Relaxed structures: CoNi2GeAl2

A uniaxial stress strained CoNi2GeAl2 along [110]. Positive strain is tensile. The atoms and the rest of the lattice relaxed, so that the only stress is the imposed one.

CoNi2GeAl2 (P4mm), spin-polarized, relaxed in PBE (VASP):
{"group": "P4mm", "cell": {"a": 2.907, "c": 8.672}, "sites": [["Al", "1b", 0.5, 0.5, 0.5006], ["Al", "1b", 0.5, 0.5, 0.8311], ["Co", "1a", 0, 0, 0.3296], ["Ge", "1b", 0.5, 0.5, 0.1705], ["Ni", "1a", 0, 0, 0.0022], ["Ni", "1a", 0, 0, 0.666]]}

CoNi2GeAl2 (P4mm), -2.4% uniaxial strain along [110], spin-polarized, relaxed in PBE (VASP):
{"group": "Cmm2", "cell": {"a": 4.012, "b": 4.113, "c": 8.817}, "sites": [["Al", "2b", 0, 0.5, 0.1692], ["Al", "2b", 0, 0.5, 0.4997], ["Co", "2a", 0, 0, 0.6701], ["Ge", "2b", 0, 0.5, 0.8289], ["Ni", "2a", 0, 0, 0.3346], ["Ni", "2a", 0, 0, 0.9974]]}

CoNi2GeAl2 (P4mm), -1.2% uniaxial strain along [110], spin-polarized, relaxed in PBE (VASP):
{"group": "Cmm2", "cell": {"a": 4.062, "b": 4.112, "c": 8.742}, "sites": [["Al", "2b", 0, 0.5, 0.1691], ["Al", "2b", 0, 0.5, 0.4996], ["Co", "2a", 0, 0, 0.6703], ["Ge", "2b", 0, 0.5, 0.8292], ["Ni", "2a", 0, 0, 0.3344], ["Ni", "2a", 0, 0, 0.9975]]}

CoNi2GeAl2 (P4mm), +1.2% uniaxial strain along [110], spin-polarized, relaxed in PBE (VASP):
{"group": "Cmm2", "cell": {"a": 4.112, "b": 4.16, "c": 8.604}, "sites": [["Al", "2b", 0, 0.5, 0.5007], ["Al", "2b", 0, 0.5, 0.8314], ["Co", "2a", 0, 0, 0.3297], ["Ge", "2b", 0, 0.5, 0.1702], ["Ni", "2a", 0, 0, 0.0017], ["Ni", "2a", 0, 0, 0.6663]]}

CoNi2GeAl2 (P4mm), +2.4% uniaxial strain along [110], spin-polarized, relaxed in PBE (VASP):
{"group": "Cmm2", "cell": {"a": 4.113, "b": 4.21, "c": 8.537}, "sites": [["Al", "2b", 0, 0.5, 0.5009], ["Al", "2b", 0, 0.5, 0.8316], ["Co", "2a", 0, 0, 0.3297], ["Ge", "2b", 0, 0.5, 0.1699], ["Ni", "2a", 0, 0, 0.0011], ["Ni", "2a", 0, 0, 0.6668]]}

CoNi2GeAl2 (P4mm), +2.4% uniaxial strain along [110], other dimensions held, spin-polarized, relaxed in PBE (VASP):
{"group": "Cmm2", "cell": {"a": 4.111, "b": 4.21, "c": 8.672}, "sites": [["Al", "2b", 0, 0.5, 0.5007], ["Al", "2b", 0, 0.5, 0.8313], ["Co", "2a", 0, 0, 0.3296], ["Ge", "2b", 0, 0.5, 0.1705], ["Ni", "2a", 0, 0, 0.0016], ["Ni", "2a", 0, 0, 0.6663]]}
